Relaxed structures: LiCd2GaTe4

Hydrostatic pressure was applied to LiCd2GaTe4. The atoms and the lattice relaxed at each pressure.

LiCd2GaTe4 (I-42m), relaxed in r2SCAN (our DFT code):
{"group": "I-42m", "cell": {"a": 6.476, "c": 12.466}, "sites": [["Cd", "4d", 0, 0.5, 0.25], ["Ga", "2b", 0, 0, 0.5], ["Li", "2a", 0, 0, 0], ["Te", "8i", 0.2403, 0.2403, 0.3837]]}

LiCd2GaTe4 (I-42m), relaxed in AM05 (Quantum ESPRESSO):
{"group": "I-42m", "cell": {"a": 6.436, "c": 12.406}, "sites": [["Cd", "4d", 0, 0.5, 0.25], ["Ga", "2b", 0, 0, 0.5], ["Li", "2a", 0, 0, 0], ["Te", "8i", 0.2417, 0.2417, 0.3835]]}

LiCd2GaTe4 (I-42m), relaxed in r2SCAN+D3(BJ) (GPAW):
{"group": "I-42m", "cell": {"a": 6.424, "c": 12.359}, "sites": [["Cd", "4d", 0, 0.5, 0.25], ["Ga", "2b", 0, 0, 0.5], ["Li", "2a", 0, 0, 0], ["Te", "8i", 0.2412, 0.2412, 0.3838]]}

LiCd2GaTe4 (I-42m), at 1.5 GPa, relaxed in r2SCAN (our DFT code):
{"group": "I-42m", "cell": {"a": 6.384, "c": 12.321}, "sites": [["Cd", "4d", 0, 0.5, 0.25], ["Ga", "2b", 0, 0, 0.5], ["Li", "2a", 0, 0, 0], ["Te", "8i", 0.2429, 0.2429, 0.3846]]}

LiCd2GaTe4 (I-42m), at 1.5 GPa, relaxed in PBEsol (our DFT code):
{"group": "I-42m", "cell": {"a": 6.322, "c": 12.203}, "sites": [["Cd", "4d", 0, 0.5, 0.25], ["Ga", "2b", 0, 0, 0.5], ["Li", "2a", 0, 0, 0], ["Te", "8i", 0.2449, 0.2449, 0.3845]]}

LiCd2GaTe4 (I-42m), at 1.5 GPa, relaxed in AM05 (Quantum ESPRESSO):
{"group": "I-42m", "cell": {"a": 6.344, "c": 12.253}, "sites": [["Cd", "4d", 0, 0.5, 0.25], ["Ga", "2b", 0, 0, 0.5], ["Li", "2a", 0, 0, 0], ["Te", "8i", 0.2444, 0.2444, 0.3845]]}

LiCd2GaTe4 (I-42m), at 1.5 GPa, relaxed in HSE06 (VASP):
{"group": "I-42m", "cell": {"a": 6.379, "c": 12.35}, "sites": [["Cd", "4d", 0, 0.5, 0.25], ["Ga", "2b", 0, 0, 0.5], ["Li", "2a", 0, 0, 0], ["Te", "8i", 0.2431, 0.2431, 0.3848]]}

LiCd2GaTe4 (I-42m), at 3 GPa, relaxed in r2SCAN (our DFT code):
{"group": "I-42m", "cell": {"a": 6.307, "c": 12.197}, "sites": [["Cd", "4d", 0, 0.5, 0.25], ["Ga", "2b", 0, 0, 0.5], ["Li", "2a", 0, 0, 0], ["Te", "8i", 0.245, 0.245, 0.3853]]}

LiCd2GaTe4 (I-42m), at 3 GPa, relaxed in PBEsol (our DFT code):
{"group": "I-42m", "cell": {"a": 6.249, "c": 12.074}, "sites": [["Cd", "4d", 0, 0.5, 0.25], ["Ga", "2b", 0, 0, 0.5], ["Li", "2a", 0, 0, 0], ["Te", "8i", 0.247, 0.247, 0.3853]]}

LiCd2GaTe4 (I-42m), at 3 GPa, relaxed in AM05 (Quantum ESPRESSO):
{"group": "I-42m", "cell": {"a": 6.268, "c": 12.123}, "sites": [["Cd", "4d", 0, 0.5, 0.25], ["Ga", "2b", 0, 0, 0.5], ["Li", "2a", 0, 0, 0], ["Te", "8i", 0.2465, 0.2465, 0.3854]]}

LiCd2GaTe4 (I-42m), at 3 GPa, relaxed in HSE06 (VASP):
{"group": "I-42m", "cell": {"a": 6.301, "c": 12.223}, "sites": [["Cd", "4d", 0, 0.5, 0.25], ["Ga", "2b", 0, 0, 0.5], ["Li", "2a", 0, 0, 0], ["Te", "8i", 0.2453, 0.2453, 0.3856]]}

LiCd2GaTe4 (I-42m), at 6 GPa, relaxed in r2SCAN (our DFT code):
{"group": "I-42m", "cell": {"a": 6.182, "c": 11.994}, "sites": [["Cd", "4d", 0, 0.5, 0.25], ["Ga", "2b", 0, 0, 0.5], ["Li", "2a", 0, 0, 0], ["Te", "8i", 0.2483, 0.2483, 0.3865]]}

LiCd2GaTe4 (I-42m), at 6 GPa, relaxed in PBEsol (our DFT code):
{"group": "I-42m", "cell": {"a": 6.132, "c": 11.856}, "sites": [["Cd", "4d", 0, 0.5, 0.25], ["Ga", "2b", 0, 0, 0.5], ["Li", "2a", 0, 0, 0], ["Te", "8i", 0.2497, 0.2497, 0.8867]]}

LiCd2GaTe4 (I-42m), at 6 GPa, relaxed in AM05 (Quantum ESPRESSO):
{"group": "I-42m", "cell": {"a": 6.146, "c": 11.907}, "sites": [["Cd", "4d", 0, 0.5, 0.25], ["Ga", "2b", 0, 0, 0.5], ["Li", "2a", 0, 0, 0], ["Te", "8i", 0.25, 0.25, 0.3868]]}

LiCd2GaTe4 (I-42m), at 6 GPa, relaxed in r2SCAN+D3(BJ) (GPAW):
{"group": "I-42m", "cell": {"a": 6.148, "c": 11.904}, "sites": [["Cd", "4d", 0, 0.5, 0.25], ["Ga", "2b", 0, 0, 0.5], ["Li", "2a", 0, 0, 0], ["Te", "8i", 0.2488, 0.2488, 0.3865]]}

LiCd2GaTe4 (I-42m), at 6 GPa, relaxed in HSE06 (VASP):
{"group": "I-42m", "cell": {"a": 6.175, "c": 12.014}, "sites": [["Cd", "4d", 0, 0.5, 0.25], ["Ga", "2b", 0, 0, 0.5], ["Li", "2a", 0, 0, 0], ["Te", "8i", 0.2487, 0.2487, 0.3868]]}
